Relaxed structures: TiNbMo2

In TiNbMo2, every Ti atom was replaced by Hf or Ta. Each began in the structure of TiNbMo2, and the atoms and the lattice relaxed within its symmetry.

TiNbMo2 (Pm), relaxed in PBEsol (our DFT code):
{"group": "Pm", "cell": {"a": 2.799, "b": 4.46, "c": 5.192, "beta": 101.31}, "sites": [["Mo", "1a", 0.5048, 0, 0.4943], ["Mo", "1b", 0.74, 0.5, 0.2519], ["Nb", "1b", 0.2627, 0.5, 0.75], ["Ti", "1a", 0.9925, 0, 0.0038]]}

TiNbMo2 (Pm), relaxed in LDA (VASP):
{"group": "Pm", "cell": {"a": 2.784, "b": 4.429, "c": 5.152, "beta": 101.37}, "sites": [["Mo", "1a", 0.5039, 0, 0.4944], ["Mo", "1b", 0.7414, 0.5, 0.2516], ["Nb", "1b", 0.2614, 0.5, 0.7503], ["Ti", "1a", 0.9933, 0, 0.0037]]}

TiNbMo2 (Pm), relaxed in revTPSS (VASP):
{"group": "Pm", "cell": {"a": 2.81, "b": 4.48, "c": 5.23, "beta": 101.18}, "sites": [["Mo", "1a", 0.5056, 0, 0.4938], ["Mo", "1b", 0.7402, 0.5, 0.2519], ["Nb", "1b", 0.2626, 0.5, 0.7504], ["Ti", "1a", 0.9916, 0, 0.0039]]}

TiNbMo2 (Pm), relaxed in OFR2 (VASP):
{"group": "Pm", "cell": {"a": 2.809, "b": 4.478, "c": 5.206, "beta": 101.45}, "sites": [["Mo", "1a", 0.506, 0, 0.4946], ["Mo", "1b", 0.7378, 0.5, 0.2518], ["Nb", "1b", 0.2652, 0.5, 0.75], ["Ti", "1a", 0.9909, 0, 0.0036]]}

HfNbMo2 (Pm), relaxed in PBEsol (our DFT code):
{"group": "Pm", "cell": {"a": 2.899, "b": 4.503, "c": 5.314, "beta": 101.47}, "sites": [["Hf", "1a", 0.9913, 0, 0.0039], ["Mo", "1a", 0.5051, 0, 0.4954], ["Mo", "1b", 0.736, 0.5, 0.2586], ["Nb", "1b", 0.2676, 0.5, 0.7421]]}

HfNbMo2 (Pm), relaxed in LDA (VASP):
{"group": "Pm", "cell": {"a": 2.882, "b": 4.474, "c": 5.266, "beta": 101.5}, "sites": [["Hf", "1a", 0.9924, 0, 0.0037], ["Mo", "1a", 0.504, 0, 0.4955], ["Mo", "1b", 0.738, 0.5, 0.2579], ["Nb", "1b", 0.2657, 0.5, 0.7429]]}

HfNbMo2 (Pm), relaxed in revTPSS (VASP):
{"group": "Pm", "cell": {"a": 2.902, "b": 4.53, "c": 5.343, "beta": 101.4}, "sites": [["Hf", "1a", 0.9907, 0, 0.0041], ["Mo", "1a", 0.5059, 0, 0.4949], ["Mo", "1b", 0.7353, 0.5, 0.2576], ["Nb", "1b", 0.2681, 0.5, 0.7433]]}

HfNbMo2 (Pm), relaxed in OFR2 (VASP):
{"group": "Pm", "cell": {"a": 2.912, "b": 4.515, "c": 5.319, "beta": 101.67}, "sites": [["Hf", "1a", 0.9901, 0, 0.004], ["Mo", "1a", 0.5061, 0, 0.4955], ["Mo", "1b", 0.7336, 0.5, 0.2581], ["Nb", "1b", 0.2702, 0.5, 0.7425]]}

TaNbMo2 (Pm), relaxed in PBEsol (our DFT code):
{"group": "Pm", "cell": {"a": 2.812, "b": 4.495, "c": 5.258, "beta": 100.69}, "sites": [["Mo", "1a", 0.5017, 0, 0.498], ["Mo", "1b", 0.7452, 0.5, 0.2517], ["Nb", "1b", 0.2579, 0.5, 0.7467], ["Ta", "1a", 0.9952, 0, 0.0036]]}

TaNbMo2 (Pm), relaxed in LDA (VASP):
{"group": "Pm", "cell": {"a": 2.794, "b": 4.473, "c": 5.23, "beta": 100.62}, "sites": [["Mo", "1a", 0.5015, 0, 0.4982], ["Mo", "1b", 0.7459, 0.5, 0.2517], ["Nb", "1b", 0.2571, 0.5, 0.7467], ["Ta", "1a", 0.9956, 0, 0.0035]]}

TaNbMo2 (Pm), relaxed in revTPSS (VASP):
{"group": "Pm", "cell": {"a": 2.819, "b": 4.52, "c": 5.289, "beta": 100.64}, "sites": [["Mo", "1a", 0.5022, 0, 0.4974], ["Mo", "1b", 0.745, 0.5, 0.2515], ["Nb", "1b", 0.2579, 0.5, 0.747], ["Ta", "1a", 0.9949, 0, 0.004]]}

TaNbMo2 (Pm), relaxed in OFR2 (VASP):
{"group": "Pm", "cell": {"a": 2.822, "b": 4.505, "c": 5.267, "beta": 100.76}, "sites": [["Mo", "1a", 0.5022, 0, 0.4981], ["Mo", "1b", 0.7446, 0.5, 0.2517], ["Nb", "1b", 0.2588, 0.5, 0.7467], ["Ta", "1a", 0.9944, 0, 0.0035]]}

HfNbMo2 (Pm), held on the lattice of TiNbMo2, relaxed in r2SCAN (our DFT code):
{"group": "Pm", "cell": {"a": 2.826, "b": 4.502, "c": 5.227, "beta": 101.53}, "sites": [["Hf", "1a", 0.9921, 0, 0.0028], ["Mo", "1a", 0.5048, 0, 0.4957], ["Mo", "1b", 0.7356, 0.5, 0.2566], ["Nb", "1b", 0.2675, 0.5, 0.7448]]}

HfNbMo2 (Pm), held on the lattice of TiNbMo2, relaxed in PBEsol (our DFT code):
{"group": "Pm", "cell": {"a": 2.799, "b": 4.46, "c": 5.192, "beta": 101.31}, "sites": [["Hf", "1a", 0.9936, 0, 0.0027], ["Mo", "1a", 0.5029, 0, 0.4958], ["Mo", "1b", 0.7392, 0.5, 0.257], ["Nb", "1b", 0.2642, 0.5, 0.7445]]}

HfNbMo2 (Pm), held on the lattice of TiNbMo2, relaxed in LDA (VASP):
{"group": "Pm", "cell": {"a": 2.783, "b": 4.429, "c": 5.152, "beta": 101.35}, "sites": [["Hf", "1a", 0.9944, 0, 0.0025], ["Mo", "1a", 0.5019, 0, 0.4959], ["Mo", "1b", 0.7413, 0.5, 0.2565], ["Nb", "1b", 0.2623, 0.5, 0.7451]]}

HfNbMo2 (Pm), held on the lattice of TiNbMo2, relaxed in revTPSS (VASP):
{"group": "Pm", "cell": {"a": 2.809, "b": 4.48, "c": 5.23, "beta": 101.17}, "sites": [["Hf", "1a", 0.9927, 0, 0.0031], ["Mo", "1a", 0.504, 0, 0.4953], ["Mo", "1b", 0.7384, 0.5, 0.2563], ["Nb", "1b", 0.2649, 0.5, 0.7453]]}

HfNbMo2 (Pm), held on the lattice of TiNbMo2, relaxed in OFR2 (VASP):
{"group": "Pm", "cell": {"a": 2.809, "b": 4.478, "c": 5.206, "beta": 101.44}, "sites": [["Hf", "1a", 0.9925, 0, 0.0029], ["Mo", "1a", 0.5042, 0, 0.496], ["Mo", "1b", 0.7367, 0.5, 0.2564], ["Nb", "1b", 0.2666, 0.5, 0.7447]]}
